Relaxed structures: MgCd2Zn3O6

In MgCd2Zn3O6, one Zn atom in 9 (site 2 of 3) was replaced by B, Al or Ag. All runs used one cell of 36 atoms, in which the atoms and the lattice relaxed.

MgCd2Zn3O6 (P3m1), relaxed in rSCAN (VASP):
{"group": "P3m1", "cell": {"a": 3.337, "c": 16.469}, "sites": [["Cd", "1b", "1/3", "2/3", 0.01], ["Cd", "1b", "1/3", "2/3", 0.6641], ["Mg", "1b", "1/3", "2/3", 0.3327], ["O", "1b", "1/3", "2/3", 0.1447], ["O", "1b", "1/3", "2/3", 0.4515], ["O", "1b", "1/3", "2/3", 0.7985], ["O", "1c", "2/3", "1/3", 0.2992], ["O", "1c", "2/3", "1/3", 0.6062], ["O", "1c", "2/3", "1/3", 0.952], ["Zn", "1c", "2/3", "1/3", 0.1802], ["Zn", "1c", "2/3", "1/3", 0.4881], ["Zn", "1c", "2/3", "1/3", 0.8336]]}

B substituting for Zn (site 2 of 3) in MgCd2Zn3O6 (P3m1), 1 in 9, relaxed in PBE (VASP):
{"group": "P31m", "cell": {"a": 5.804, "c": 16.447}, "sites": [["B", "1a", 0, 0, 0.4892], ["Cd", "3c", 0, 0.6625, 0.0119], ["Cd", "3c", 0, 0.6817, 0.6577], ["Mg", "3c", 0, 0.6811, 0.3361], ["O", "1a", 0, 0, 0.2969], ["O", "1a", 0, 0, 0.5782], ["O", "1a", 0, 0, 0.9537], ["O", "2b", "1/3", "2/3", 0.3152], ["O", "2b", "1/3", "2/3", 0.6016], ["O", "2b", "1/3", "2/3", 0.9496], ["O", "3c", 0, 0.66, 0.1512], ["O", "3c", 0, 0.67, 0.7914], ["O", "3c", 0, 0.7442, 0.4569], ["Zn", "1a", 0, 0, 0.1769], ["Zn", "1a", 0, 0, 0.8345], ["Zn", "2b", "1/3", "2/3", 0.1866], ["Zn", "2b", "1/3", "2/3", 0.4853], ["Zn", "2b", "1/3", "2/3", 0.8303]]}

Al substituting for Zn (site 2 of 3) in MgCd2Zn3O6 (P3m1), 1 in 9, relaxed in PBE (VASP):
{"group": "P31m", "cell": {"a": 5.852, "c": 16.603}, "sites": [["Al", "1a", 0, 0, 0.4869], ["Cd", "3c", 0, 0.6653, 0.0116], ["Cd", "3c", 0, 0.6702, 0.6633], ["Mg", "3c", 0, 0.6701, 0.3296], ["O", "1a", 0, 0, 0.3006], ["O", "1a", 0, 0, 0.5936], ["O", "1a", 0, 0, 0.954], ["O", "2b", "1/3", "2/3", 0.3057], ["O", "2b", "1/3", "2/3", 0.603], ["O", "2b", "1/3", "2/3", 0.9525], ["O", "3c", 0, 0.6648, 0.1498], ["O", "3c", 0, 0.6682, 0.7959], ["O", "3c", 0, 0.7006, 0.452], ["Zn", "1a", 0, 0, 0.1787], ["Zn", "1a", 0, 0, 0.8356], ["Zn", "2b", "1/3", "2/3", 0.1813], ["Zn", "2b", "1/3", "2/3", 0.4867], ["Zn", "2b", "1/3", "2/3", 0.834]]}

Ag substituting for Zn (site 2 of 3) in MgCd2Zn3O6 (P3m1), 1 in 9, spin-polarized, relaxed in PBE (VASP):
{"group": "P31m", "cell": {"a": 5.911, "c": 16.707}, "sites": [["Ag", "1a", 0, 0, 0.4837], ["Cd", "3c", 0, 0.6609, 0.666], ["Cd", "3c", 0, 0.6683, 0.0093], ["Mg", "3c", 0, 0.6623, 0.3297], ["O", "1a", 0, 0, 0.3001], ["O", "1a", 0, 0, 0.6177], ["O", "1a", 0, 0, 0.9525], ["O", "2b", "1/3", "2/3", 0.2961], ["O", "2b", "1/3", "2/3", 0.6078], ["O", "2b", "1/3", "2/3", 0.9543], ["O", "3c", 0, 0.6282, 0.4481], ["O", "3c", 0, 0.6651, 0.8005], ["O", "3c", 0, 0.6684, 0.1439], ["Zn", "1a", 0, 0, 0.18], ["Zn", "1a", 0, 0, 0.8339], ["Zn", "2b", "1/3", "2/3", 0.1776], ["Zn", "2b", "1/3", "2/3", 0.4891], ["Zn", "2b", "1/3", "2/3", 0.8358]]}

Ag substituting for Zn (site 2 of 3) in MgCd2Zn3O6 (P3m1), 1 in 9, spin-polarized, relaxed in rSCAN (VASP):
{"group": "P31m", "cell": {"a": 5.823, "c": 16.491}, "sites": [["Ag", "1a", 0, 0, 0.484], ["Cd", "3c", 0, 0.6598, 0.6662], ["Cd", "3c", 0, 0.6689, 0.0096], ["Mg", "3c", 0, 0.6617, 0.33], ["O", "1a", 0, 0, 0.3005], ["O", "1a", 0, 0, 0.6175], ["O", "1a", 0, 0, 0.9516], ["O", "2b", "1/3", "2/3", 0.2957], ["O", "2b", "1/3", "2/3", 0.6071], ["O", "2b", "1/3", "2/3", 0.954], ["O", "3c", 0, 0.6269, 0.4481], ["O", "3c", 0, 0.6649, 0.8007], ["O", "3c", 0, 0.6688, 0.1441], ["Zn", "1a", 0, 0, 0.1807], ["Zn", "1a", 0, 0, 0.8333], ["Zn", "2b", "1/3", "2/3", 0.1775], ["Zn", "2b", "1/3", "2/3", 0.4889], ["Zn", "2b", "1/3", "2/3", 0.8359]]}
